Relaxed structures: In3Ga2As2Sb3

Films of In3Ga2As2Sb3 with (11-20) faces were cut to different thicknesses. Each has the bulk's composition, and bare surfaces. Indices refer to the conventional cell of the ordered crystal (R3m). The in-plane lattice was held at the bulk's, and all atoms relaxed.

The (11-20) surface of In3Ga2As2Sb3 (R3m), 4.4 Å film, relaxed in r2SCAN:
20
Lattice="18.1193 0.0012 0 -1.0654 7.5331 0 0 0 15.1876" pbc="T T F"
Sb 4.506 1.737 6.013
Sb 14.944 3.164 6.242
Sb 7.544 4.771 6.247
As 11.993 0.277 6.309
As 0.197 6.156 6.289
Ga 6.756 2.43 7.208
Ga 14.126 0.876 7.287
In 17.447 3.904 7.329
In 10.045 5.551 7.313
In 2.508 6.923 7.271
In 17.98 0.138 7.859
In 10.577 1.784 7.875
In 3.04 3.156 7.917
Ga 13.593 4.642 7.901
Ga 6.223 6.196 7.98
Sb 8.077 1.005 8.94
As 0.73 2.389 8.898
As 11.461 4.043 8.878
Sb 14.411 6.931 8.945
Sb 3.973 5.504 9.174

The (11-20) surface of In3Ga2As2Sb3 (R3m), 4.4 Å film, relaxed in PBEsol:
20
Lattice="18.0392 0 0 -1.0611 7.5033 0 0 0 15.1876" pbc="T T F"
Sb 4.489 1.731 6.02
Sb 14.883 3.145 6.232
Sb 7.521 4.731 6.235
As 11.939 0.281 6.297
As 0.192 6.136 6.278
Ga 6.726 2.414 7.233
Ga 14.064 0.873 7.3
In 17.365 3.895 7.336
In 9.997 5.534 7.316
In 2.489 6.902 7.281
In 17.896 0.143 7.852
In 10.528 1.782 7.871
In 3.019 3.15 7.906
Ga 13.534 4.624 7.888
Ga 6.195 6.165 7.954
As 0.723 2.385 8.91
As 11.408 4.032 8.89
Sb 8.051 0.98 8.952
Sb 14.352 6.896 8.956
Sb 3.959 5.482 9.168

The (11-20) surface of In3Ga2As2Sb3 (R3m), 6.6 Å film, relaxed in r2SCAN:
30
Lattice="18.1193 0.0012 0 -1.0654 7.5331 0 0 0 17.3751" pbc="T T F"
Sb 4.315 1.982 6.071
As 11.829 0.425 6.313
Sb 14.748 3.363 6.275
Sb 7.426 4.91 6.262
As -0.056 6.395 6.291
In 2.453 6.925 6.793
Ga 6.769 2.431 6.914
In 17.446 3.922 6.926
In 10.115 5.482 6.921
Ga 14.105 0.897 6.964
Sb 8.109 0.959 8.688
In 10.957 1.371 8.688
As 0.696 2.455 8.688
In 3.37 2.748 8.688
As 11.459 4.016 8.688
Ga 13.938 4.286 8.688
Sb 3.978 5.509 8.688
Ga 6.645 5.809 8.688
Sb 14.413 6.951 8.688
In -0.858 7.332 8.688
Ga 14.105 0.897 10.411
In 17.446 3.922 10.449
Ga 6.769 2.431 10.461
In 10.115 5.482 10.454
In 2.453 6.925 10.582
As 11.829 0.425 11.062
Sb 14.748 3.363 11.1
Sb 7.426 4.91 11.113
As -0.056 6.395 11.084
Sb 4.315 1.982 11.304

The (11-20) surface of In3Ga2As2Sb3 (R3m), 6.6 Å film, relaxed in PBEsol:
30
Lattice="18.0392 0 0 -1.0611 7.5033 0 0 0 17.3751" pbc="T T F"
Sb 4.293 1.984 6.081
As 11.766 0.433 6.308
Sb 14.677 3.354 6.278
Sb 7.386 4.886 6.263
As -0.065 6.381 6.29
In 2.437 6.908 6.821
Ga 6.741 2.414 6.939
In 17.363 3.914 6.948
In 10.06 5.469 6.94
Ga 14.042 0.895 6.985
Sb 8.088 0.934 8.688
In 10.924 1.355 8.688
As 0.698 2.44 8.688
In 3.366 2.727 8.688
As 11.409 3.996 8.688
Ga 13.889 4.254 8.688
Sb 3.97 5.482 8.688
Ga 6.634 5.76 8.688
Sb 14.358 6.912 8.688
In -0.844 7.293 8.688
Ga 14.042 0.895 10.39
Ga 6.741 2.414 10.437
In 17.363 3.914 10.427
In 10.06 5.469 10.435
In 2.437 6.908 10.554
As 11.766 0.433 11.068
Sb 14.677 3.354 11.097
Sb 7.386 4.886 11.112
As -0.065 6.381 11.085
Sb 4.293 1.984 11.294

The (11-20) surface of In3Ga2As2Sb3 (R3m), 8.8 Å film, relaxed in r2SCAN:
40
Lattice="18.1193 0.0012 0 -1.0654 7.5331 0 0 0 19.5627" pbc="T T F"
Sb 4.353 1.95 5.916
As 11.858 0.404 6.306
Sb 14.725 3.365 6.266
Sb 7.414 4.925 6.262
As -0.061 6.39 6.282
In 2.418 6.993 6.879
Ga 6.72 2.473 6.973
Ga 14.09 0.932 7.07
In 17.367 3.976 7.076
In 10.051 5.532 7.086
In 3.276 2.854 8.399
In 10.887 1.447 8.551
Ga 13.843 4.375 8.583
Ga 6.528 5.915 8.582
In -0.912 7.414 8.577
Sb 8.062 1.028 8.733
As 0.653 2.507 8.741
As 11.398 4.061 8.787
Sb 3.897 5.568 8.767
Sb 14.381 7.002 8.776
As 11.93 0.294 10.776
Sb 4.43 1.801 10.796
Sb 14.914 3.235 10.787
Sb 7.529 4.794 10.83
As 0.12 6.274 10.822
Ga 14.376 0.608 10.98
Ga 7.06 2.149 10.981
In -0.38 3.647 10.986
In 10.354 5.214 11.012
In 2.743 6.621 11.164
In 17.9 0.21 12.486
In 10.584 1.766 12.477
Ga 13.557 4.699 12.493
Ga 6.187 6.239 12.59
In 2.95 3.226 12.684
Sb 7.947 1.158 13.301
As 0.471 2.623 13.281
As 11.326 4.17 13.257
Sb 14.192 7.132 13.297
Sb 3.82 5.717 13.646

The (11-20) surface of In3Ga2As2Sb3 (R3m), 8.8 Å film, relaxed in PBEsol:
40
Lattice="18.0392 0 0 -1.0611 7.5033 0 0 0 19.5627" pbc="T T F"
Sb 4.336 1.938 5.918
As 11.801 0.406 6.306
Sb 14.659 3.35 6.268
Sb 7.374 4.9 6.266
As -0.066 6.372 6.29
In 2.402 6.975 6.923
Ga 6.685 2.46 7.003
Ga 14.028 0.93 7.101
In 17.28 3.971 7.109
In 9.992 5.52 7.117
In 3.266 2.844 8.385
In 10.842 1.437 8.553
Ga 13.788 4.352 8.578
Ga 6.505 5.882 8.583
In -0.903 7.383 8.587
Sb 8.032 1.013 8.747
As 0.655 2.497 8.747
As 11.347 4.042 8.796
Sb 3.883 5.544 8.794
Sb 14.324 6.967 8.796
As 11.877 0.291 10.767
Sb 4.413 1.792 10.769
Sb 14.855 3.216 10.767
Sb 7.501 4.765 10.815
As 0.124 6.248 10.815
Ga 14.319 0.6 10.985
Ga 7.036 2.13 10.98
In -0.373 3.631 10.976
In 10.312 5.189 11.009
In 2.736 6.596 11.178
In 10.523 1.769 12.446
In 17.81 0.219 12.454
Ga 13.497 4.682 12.462
In 2.933 3.224 12.64
Ga 6.154 6.212 12.56
Sb 7.905 1.149 13.296
As 0.465 2.621 13.272
As 11.27 4.158 13.256
Sb 14.128 7.102 13.295
Sb 3.806 5.689 13.645
